Relaxed structures: Sc2Si3

Films of Sc2Si3 with (100) faces were cut to different thicknesses. Each has the bulk's composition, and bare surfaces. The in-plane lattice was held at the bulk's, and all atoms relaxed.

Sc2Si3 (Fdd2), relaxed in r2SCAN:
{"group": "Fdd2", "cell": {"a": 9.017, "b": 13.713, "c": 5.339}, "sites": [["Sc", "16b", 0.0724, 0.1988, 0.9999], ["Si", "8a", 0, 0, 0.1523], ["Si", "16b", 0.0723, 0.1202, 0.5021]]}

Sc2Si3 (Fdd2), relaxed in PBEsol:
{"group": "Fdd2", "cell": {"a": 8.968, "b": 13.533, "c": 5.319}, "sites": [["Sc", "16b", 0.0708, 0.1985, 0.0006], ["Si", "8a", 0, 0, 0.1456], ["Si", "16b", 0.0713, 0.1189, 0.5046]]}

The (100) surface of Sc2Si3 (Fdd2), 4.5 Å film, relaxed in r2SCAN:
10
Lattice="5.3381 0 0 -2.6691 6.8572 0 0 0 16.5212" pbc="T T F"
Sc 2.624 2.603 6.525
Si -0.157 1.799 6.593
Si 3.674 0.005 7.279
Si 2.719 5.139 7.568
Sc -0.02 4.168 7.948
Sc 1.314 0.739 8.573
Si 4.054 1.71 8.954
Si 2.339 3.434 9.242
Si -1.491 5.228 9.928
Sc 1.29 6.032 9.996

The (100) surface of Sc2Si3 (Fdd2), 4.5 Å film, relaxed in PBEsol:
10
Lattice="5.3188 0 0 -2.6594 6.7665 0 0 0 16.5212" pbc="T T F"
Sc 2.616 2.557 6.535
Si -0.147 1.766 6.61
Si 0.967 6.763 7.289
Si 2.725 5.091 7.559
Sc -0.012 4.123 7.923
Sc 1.318 0.739 8.599
Si 4.055 1.708 8.963
Si 2.296 3.38 9.232
Si -1.477 5.149 9.911
Sc 1.287 5.94 9.986

The (100) surface of Sc2Si3 (Fdd2), 6.7 Å film, relaxed in r2SCAN:
15
Lattice="5.3381 0 0 -2.6691 6.8572 0 0 0 18.7631" pbc="T T F"
Si -0.156 1.796 6.47
Sc 2.597 2.589 6.546
Si 1.055 6.848 7.285
Si 2.664 5.095 7.561
Sc -0.008 4.207 7.82
Sc 1.333 0.644 8.592
Si 4.047 1.837 8.739
Si 2.122 3.429 9.382
Si -1.291 5.02 10.024
Sc 1.333 6.213 10.172
Sc -0.008 2.65 10.943
Si 2.664 1.762 11.202
Si 1.055 0.009 11.478
Sc 2.597 4.268 12.217
Si -0.156 5.061 12.293

The (100) surface of Sc2Si3 (Fdd2), 6.7 Å film, relaxed in PBEsol:
15
Lattice="5.3188 0 0 -2.6594 6.7665 0 0 0 18.7631" pbc="T T F"
Si -0.137 1.77 6.496
Sc 2.595 2.561 6.572
Si 1.023 6.76 7.295
Si 2.672 5.051 7.592
Sc 0.004 4.162 7.798
Sc 1.328 0.648 8.617
Si 4.032 1.839 8.765
Si 2.06 3.383 9.382
Si -1.287 4.927 9.998
Sc 1.328 6.119 10.146
Sc 0.004 2.605 10.965
Si 2.672 1.716 11.172
Si 1.023 0.007 11.468
Sc 2.595 4.206 12.192
Si -0.137 4.996 12.267

The (100) surface of Sc2Si3 (Fdd2), 9.0 Å film, relaxed in r2SCAN:
20
Lattice="5.3381 0 0 -2.6691 6.8572 0 0 0 21.005" pbc="T T F"
Si -0.13 1.809 6.466
Sc 2.597 2.59 6.522
Si 1.074 6.846 7.236
Si 2.667 5.089 7.536
Sc -0.014 4.223 7.814
Sc 1.312 0.646 8.619
Si 4.035 1.826 8.732
Si 2.127 3.446 9.353
Si -1.338 5.075 10.039
Sc 1.349 6.165 10.06
Sc 0.014 2.737 10.945
Si 2.666 1.646 10.966
Si 0.793 0.018 11.652
Si 0.031 5.254 12.273
Sc 2.646 4.074 12.386
Sc 3.989 0.795 13.191
Si 1.332 1.661 13.469
Si -0.261 3.418 13.769
Si 1.204 5.237 14.539
Sc -1.406 6.018 14.483

The (100) surface of Sc2Si3 (Fdd2), 9.0 Å film, relaxed in PBEsol:
20
Lattice="5.3188 0 0 -2.6594 6.7665 0 0 0 21.005" pbc="T T F"
Si -0.114 1.777 6.502
Sc 2.596 2.556 6.557
Si 1.031 6.751 7.253
Si 2.681 5.04 7.584
Sc 0 4.17 7.811
Sc 1.314 0.647 8.65
Si 4.031 1.821 8.753
Si 2.077 3.391 9.365
Si -1.33 4.987 10.022
Sc 1.341 6.076 10.045
Si 2.659 1.603 10.983
Sc 0.011 2.693 10.96
Si 0.747 0.008 11.64
Si 0.042 5.204 12.252
Sc 2.644 4.03 12.355
Sc 3.989 0.787 13.194
Si 1.352 1.656 13.421
Si -0.298 3.368 13.752
Sc -1.393 5.939 14.448
Si 1.216 5.16 14.503
